Computed properties of K2SeOF4 (Cmcm)

K2SeOF4 was modelled from K2TeOF4 (Cmcm) by replacing Te by Se.

r2SCAN: meta-GGA DFT (VASP), gave the structure
PBE0@PBE: hybrid DFT (GPAW), at the r2SCAN geometry
PBEsol: plane-wave DFT (GPAW), relaxed for itself
CHGNet 0.3.0: machine-learned potential, relaxed for itself

Computing times, on virtual CPUs of a shared server
Method | k-points | One run
r2SCAN (VASP) | 6×6×5 | not given
PBEsol (GPAW) | 6×6×5 | 6.1 min on 8 CPUs
SCAN (VASP) | 6×6×5 | not given
PBE0@PBE (GPAW) | 3×3×3 | 4.4 min on 6 CPUs
CHGNet 0.3.0 | n/a | under 1 s on 1 CPU
One run is the wall time to compute the 16-atom cell from scratch, at fixed geometry with those k-points, plus any analysis of its bands, orbitals and charges, which differs between methods.

Property | Method and value
Band gap (eV) | r2SCAN gives 5.62, PBE0@PBE gives 7.59, PBEsol gives 5.08
Formation energy (eV/atom) | r2SCAN gives −2.299, PBEsol gives −2.157
Volume per atom (Å³) | r2SCAN gives 16.14, PBEsol gives 15.93, CHGNet 0.3.0 gives 17.07
Harmonic-mean electron mass (m_e) | r2SCAN gives 2.536, PBEsol gives 2.346
Harmonic-mean hole mass (m_e) | r2SCAN gives 6.44

In r2SCAN the gap is indirect; the valence edge is mainly F p; the conduction edge is mainly Se p and F p.

At 0 K, CHGNet 0.3.0 finds it unstable, with imaginary vibration at the zone centre (down to 26i cm⁻¹).

{"space_group": "Cmcm (No. 63)", "abc_angstrom": [6.033, 13.198, 6.487], "angles": [90, 90, 90], "sites": [["O", "4c", 0, 0.239, 0.75], ["F", "16h", 0.2628, 0.3882, 0.0377], ["K", "4c", 0, 0.5453, 0.25], ["K", "4c", 0, 0.241, 0.25], ["Se", "4c", 0, 0.1165, 0.75]]}

Se has 4 F at 1.99 and 1 O at 1.62 Å.